Relaxed structures: AlBP2

In AlBP2, every P atom was replaced by N, As or Sb. Each began in the structure of AlBP2, and the atoms and the lattice relaxed within its symmetry.

AlBP2 (P-4m2), relaxed in LDA (VASP):
{"group": "P-4m2", "cell": {"a": 3.453, "c": 5.191}, "sites": [["Al", "1a", 0, 0, 0], ["B", "1c", 0.5, 0.5, 0.5], ["P", "2g", 0, 0.5, 0.2933]]}

AlBAs2 (P-4m2), relaxed in LDA (VASP):
{"group": "P-4m2", "cell": {"a": 3.623, "c": 5.393}, "sites": [["Al", "1a", 0, 0, 0], ["As", "2g", 0, 0.5, 0.2893], ["B", "1c", 0.5, 0.5, 0.5]]}

AlBSb2 (P-4m2), relaxed in PBEsol (Quantum ESPRESSO):
{"group": "P-4m2", "cell": {"a": 3.978, "c": 5.865}, "sites": [["Al", "1a", 0, 0, 0], ["B", "1c", 0.5, 0.5, 0.5], ["Sb", "2g", 0, 0.5, 0.287]]}

AlBSb2 (P-4m2), relaxed in LDA (VASP):
{"group": "P-4m2", "cell": {"a": 3.961, "c": 5.844}, "sites": [["Al", "1a", 0, 0, 0], ["B", "1c", 0.5, 0.5, 0.5], ["Sb", "2g", 0, 0.5, 0.2872]]}

AlBAs2 (P-4m2), held on the lattice of AlBP2, relaxed in PBEsol (Quantum ESPRESSO):
{"group": "P-4m2", "cell": {"a": 3.469, "c": 5.212}, "sites": [["Al", "1a", 0, 0, 0], ["As", "2g", 0, 0.5, 0.2908], ["B", "1c", 0.5, 0.5, 0.5]]}

AlBAs2 (P-4m2), held on the lattice of AlBP2, relaxed in LDA (VASP):
{"group": "P-4m2", "cell": {"a": 3.453, "c": 5.191}, "sites": [["Al", "1a", 0, 0, 0], ["As", "2g", 0, 0.5, 0.2912], ["B", "1c", 0.5, 0.5, 0.5]]}

AlBAs2 (P-4m2), held on the lattice of AlBP2, relaxed in r2SCAN (VASP):
{"group": "P-4m2", "cell": {"a": 3.487, "c": 5.211}, "sites": [["Al", "1a", 0, 0, 0], ["As", "2g", 0, 0.5, 0.2892], ["B", "1c", 0.5, 0.5, 0.5]]}
